Relaxed structures: SnCdS2

Superlattices of SnCdS2 and SnCdSe2 were built with (0001) interfaces. Each has n planes of S and then n of Se, and n was varied. Indices refer to the conventional cell of the ordered crystal (R-3m). On the cubic axes of the simpler crystal in which Cd and Sn aren't told apart, (0001) is of the type {111}. Each stands free: its atoms and lattice relaxed, so the two kinds of layer share one in-plane lattice. The two pure crystals are given unstrained, in the same structure.

SnCdSeS (R3m), 1 + 1 superlattice, relaxed in PBEsol (VASP):
{"group": "R3m", "cell": {"a": 4.051, "c": 19.487}, "sites": [["Cd", "3a", 0, 0, 0.9953], ["S", "3a", 0, 0, 0.2566], ["Se", "3a", 0, 0, 0.7451], ["Sn", "3a", 0, 0, 0.5029]]}

SnCdSeS (R-3m), 4 + 4 superlattice, relaxed in PBEsol (VASP):
{"group": "R-3m", "cell": {"a": 4.052, "c": 77.981}, "sites": [["Cd", "3a", 0, 0, 0], ["Cd", "3b", 0, 0, 0.5], ["Cd", "6c", 0, 0, 0.2535], ["S", "6c", 0, 0, 0.0613], ["S", "6c", 0, 0, 0.3148], ["Se", "6c", 0, 0, 0.1869], ["Se", "6c", 0, 0, 0.4335], ["Sn", "6c", 0, 0, 0.1232], ["Sn", "6c", 0, 0, 0.3732]]}
